Relaxed structures: Sc10Sb3Te3

In Sc10Sb3Te3, one Sc atom in 20 (next to 3 Sb, 2 Sc and 3 Te) was replaced by In, Lu or Bi. All runs used one cell of 32 atoms, in which the atoms and the lattice relaxed.

In substituting for Sc (next to 3 Sb, 2 Sc and 3 Te) in Sc10Sb3Te3 (P-62m), 1 in 20, relaxed in r2SCAN:
{"group": "P3", "cell": {"a": 8.543, "c": 11.713}, "sites": [["In", "1b", "1/3", "2/3", 0.1232], ["Sb", "3d", 0.004, 0.6186, 0.5003], ["Sb", "3d", 0.3869, 0.3753, 0.9957], ["Sc", "1b", "1/3", "2/3", 0.3658], ["Sc", "1b", "1/3", "2/3", 0.6236], ["Sc", "1b", "1/3", "2/3", 0.8806], ["Sc", "1c", "2/3", "1/3", 0.1229], ["Sc", "1c", "2/3", "1/3", 0.3818], ["Sc", "1c", "2/3", "1/3", 0.6249], ["Sc", "1c", "2/3", "1/3", 0.8715], ["Sc", "3d", 0.0039, 0.256, 0.9999], ["Sc", "3d", 0.0118, 0.7478, 0.2498], ["Sc", "3d", 0.2536, 0.0026, 0.5016], ["Sc", "3d", 0.2548, 0.2525, 0.7501], ["Te", "3d", 0.0038, 0.3846, 0.7486], ["Te", "3d", 0.3865, 0.0213, 0.2556]]}

In substituting for Sc (next to 3 Sb, 2 Sc and 3 Te) in Sc10Sb3Te3 (P-62m), 1 in 20, relaxed in PBEsol:
{"group": "P3", "cell": {"a": 8.445, "c": 11.554}, "sites": [["In", "1b", "1/3", "2/3", 0.1228], ["Sb", "3d", 0.0036, 0.6166, 0.5004], ["Sb", "3d", 0.3888, 0.3773, 0.9956], ["Sc", "1b", "1/3", "2/3", 0.3667], ["Sc", "1b", "1/3", "2/3", 0.6236], ["Sc", "1b", "1/3", "2/3", 0.8793], ["Sc", "1c", "2/3", "1/3", 0.1236], ["Sc", "1c", "2/3", "1/3", 0.3814], ["Sc", "1c", "2/3", "1/3", 0.6249], ["Sc", "1c", "2/3", "1/3", 0.8711], ["Sc", "3d", 0.0037, 0.255, 0.0003], ["Sc", "3d", 0.0101, 0.7483, 0.2498], ["Sc", "3d", 0.2524, 0.0023, 0.5015], ["Sc", "3d", 0.2533, 0.2515, 0.7501], ["Te", "3d", 0.0033, 0.386, 0.7487], ["Te", "3d", 0.3881, 0.0192, 0.2558]]}

In substituting for Sc (next to 3 Sb, 2 Sc and 3 Te) in Sc10Sb3Te3 (P-62m), 1 in 20, relaxed in HSE06:
{"group": "P3", "cell": {"a": 8.514, "c": 11.661}, "sites": [["In", "1b", "1/3", "2/3", 0.1229], ["Sb", "3d", 0.0036, 0.6165, 0.5004], ["Sb", "3d", 0.3886, 0.3772, 0.9956], ["Sc", "1b", "1/3", "2/3", 0.3652], ["Sc", "1b", "1/3", "2/3", 0.6237], ["Sc", "1b", "1/3", "2/3", 0.8808], ["Sc", "1c", "2/3", "1/3", 0.1234], ["Sc", "1c", "2/3", "1/3", 0.3813], ["Sc", "1c", "2/3", "1/3", 0.6249], ["Sc", "1c", "2/3", "1/3", 0.8717], ["Sc", "3d", 0.0033, 0.2537, 0.9996], ["Sc", "3d", 0.0105, 0.7503, 0.2505], ["Sc", "3d", 0.2514, 0.0026, 0.5018], ["Sc", "3d", 0.2532, 0.2505, 0.7501], ["Te", "3d", 0.0041, 0.3866, 0.7484], ["Te", "3d", 0.3883, 0.0202, 0.2556]]}

Lu substituting for Sc (next to 3 Sb, 2 Sc and 3 Te) in Sc10Sb3Te3 (P-62m), 1 in 20, relaxed in r2SCAN:
{"group": "P3", "cell": {"a": 8.505, "c": 11.719}, "sites": [["Lu", "1b", "1/3", "2/3", 0.1244], ["Sb", "3d", 0.3835, 0.3833, 0.5003], ["Sb", "3d", 0.3841, 0.3818, 0.9986], ["Sc", "1b", "1/3", "2/3", 0.3777], ["Sc", "1b", "1/3", "2/3", 0.6243], ["Sc", "1b", "1/3", "2/3", 0.8737], ["Sc", "1c", "2/3", "1/3", 0.1242], ["Sc", "1c", "2/3", "1/3", 0.3765], ["Sc", "1c", "2/3", "1/3", 0.6242], ["Sc", "1c", "2/3", "1/3", 0.8748], ["Sc", "3d", 0.0001, 0.2527, 0.5004], ["Sc", "3d", 0.0002, 0.7464, 0.7497], ["Sc", "3d", 0.0008, 0.2533, 0.9997], ["Sc", "3d", 0.0012, 0.7464, 0.2502], ["Te", "3d", 0.383, 0.0004, 0.7496], ["Te", "3d", 0.3835, 0.0029, 0.2514]]}

Lu substituting for Sc (next to 3 Sb, 2 Sc and 3 Te) in Sc10Sb3Te3 (P-62m), 1 in 20, relaxed in PBEsol:
{"group": "P3", "cell": {"a": 8.41, "c": 11.553}, "sites": [["Lu", "1b", "1/3", "2/3", 0.1246], ["Sb", "3d", 0.3854, 0.3852, 0.5004], ["Sb", "3d", 0.386, 0.3835, 0.9985], ["Sc", "1b", "1/3", "2/3", 0.3774], ["Sc", "1b", "1/3", "2/3", 0.6245], ["Sc", "1b", "1/3", "2/3", 0.8737], ["Sc", "1c", "2/3", "1/3", 0.1244], ["Sc", "1c", "2/3", "1/3", 0.3764], ["Sc", "1c", "2/3", "1/3", 0.6244], ["Sc", "1c", "2/3", "1/3", 0.8745], ["Sc", "3d", 0, 0.2515, 0.5004], ["Sc", "3d", 0.0001, 0.7479, 0.7497], ["Sc", "3d", 0.0009, 0.2523, 0.9998], ["Sc", "3d", 0.0012, 0.7477, 0.2501], ["Te", "3d", 0.3849, 0.0004, 0.7496], ["Te", "3d", 0.3854, 0.0029, 0.2516]]}

Lu substituting for Sc (next to 3 Sb, 2 Sc and 3 Te) in Sc10Sb3Te3 (P-62m), 1 in 20, relaxed in HSE06:
{"group": "P3", "cell": {"a": 8.482, "c": 11.672}, "sites": [["Lu", "1b", "1/3", "2/3", 0.1247], ["Sb", "3d", 0.3853, 0.385, 0.5004], ["Sb", "3d", 0.3859, 0.3833, 0.9984], ["Sc", "1b", "1/3", "2/3", 0.3782], ["Sc", "1b", "1/3", "2/3", 0.6245], ["Sc", "1b", "1/3", "2/3", 0.8731], ["Sc", "1c", "2/3", "1/3", 0.1243], ["Sc", "1c", "2/3", "1/3", 0.3764], ["Sc", "1c", "2/3", "1/3", 0.6243], ["Sc", "1c", "2/3", "1/3", 0.8747], ["Sc", "3d", 0.0001, 0.2509, 0.5005], ["Sc", "3d", 0.0003, 0.748, 0.7497], ["Sc", "3d", 0.0008, 0.2513, 0.9995], ["Sc", "3d", 0.0012, 0.7481, 0.2503], ["Te", "3d", 0.3847, 0.0006, 0.7495], ["Te", "3d", 0.3853, 0.0033, 0.2517]]}

Bi substituting for Sc (next to 3 Sb, 2 Sc and 3 Te) in Sc10Sb3Te3 (P-62m), 1 in 20, relaxed in r2SCAN:
{"group": "P3", "cell": {"a": 8.601, "c": 11.717}, "sites": [["Bi", "1b", "1/3", "2/3", 0.1256], ["Sb", "3d", 0.0054, 0.62, 0.5001], ["Sb", "3d", 0.387, 0.3639, 0.9924], ["Sc", "1b", "1/3", "2/3", 0.3663], ["Sc", "1b", "1/3", "2/3", 0.6257], ["Sc", "1b", "1/3", "2/3", 0.8869], ["Sc", "1c", "2/3", "1/3", 0.1224], ["Sc", "1c", "2/3", "1/3", 0.384], ["Sc", "1c", "2/3", "1/3", 0.6241], ["Sc", "1c", "2/3", "1/3", 0.8677], ["Sc", "3d", 0.0108, 0.2651, 0.0025], ["Sc", "3d", 0.0173, 0.7454, 0.2476], ["Sc", "3d", 0.255, 0.0029, 0.5014], ["Sc", "3d", 0.2562, 0.2532, 0.7494], ["Te", "3d", 0.0048, 0.3843, 0.7487], ["Te", "3d", 0.3863, 0.0305, 0.257]]}

Bi substituting for Sc (next to 3 Sb, 2 Sc and 3 Te) in Sc10Sb3Te3 (P-62m), 1 in 20, relaxed in PBEsol:
{"group": "P3", "cell": {"a": 8.498, "c": 11.555}, "sites": [["Bi", "1b", "1/3", "2/3", 0.1237], ["Sb", "3d", 0.0047, 0.6177, 0.5003], ["Sb", "3d", 0.3889, 0.3672, 0.9929], ["Sc", "1b", "1/3", "2/3", 0.3665], ["Sc", "1b", "1/3", "2/3", 0.6254], ["Sc", "1b", "1/3", "2/3", 0.8836], ["Sc", "1c", "2/3", "1/3", 0.1234], ["Sc", "1c", "2/3", "1/3", 0.3831], ["Sc", "1c", "2/3", "1/3", 0.6243], ["Sc", "1c", "2/3", "1/3", 0.868], ["Sc", "3d", 0.0096, 0.2629, 0.0021], ["Sc", "3d", 0.0141, 0.7458, 0.2482], ["Sc", "3d", 0.2535, 0.0025, 0.5018], ["Sc", "3d", 0.2551, 0.2528, 0.7495], ["Te", "3d", 0.004, 0.3857, 0.7487], ["Te", "3d", 0.3875, 0.0264, 0.2573]]}

Bi substituting for Sc (next to 3 Sb, 2 Sc and 3 Te) in Sc10Sb3Te3 (P-62m), 1 in 20, relaxed in HSE06:
{"group": "P3", "cell": {"a": 8.567, "c": 11.67}, "sites": [["Bi", "1b", "1/3", "2/3", 0.1257], ["Sb", "3d", 0.0049, 0.6178, 0.5001], ["Sb", "3d", 0.3889, 0.3671, 0.9924], ["Sc", "1b", "1/3", "2/3", 0.3654], ["Sc", "1b", "1/3", "2/3", 0.6261], ["Sc", "1b", "1/3", "2/3", 0.8881], ["Sc", "1c", "2/3", "1/3", 0.1224], ["Sc", "1c", "2/3", "1/3", 0.3832], ["Sc", "1c", "2/3", "1/3", 0.6242], ["Sc", "1c", "2/3", "1/3", 0.8681], ["Sc", "3d", 0.0093, 0.2609, 0.002], ["Sc", "3d", 0.0162, 0.7482, 0.2487], ["Sc", "3d", 0.2527, 0.0026, 0.5012], ["Sc", "3d", 0.2535, 0.2508, 0.7496], ["Te", "3d", 0.0041, 0.3861, 0.7484], ["Te", "3d", 0.3885, 0.0294, 0.2566]]}
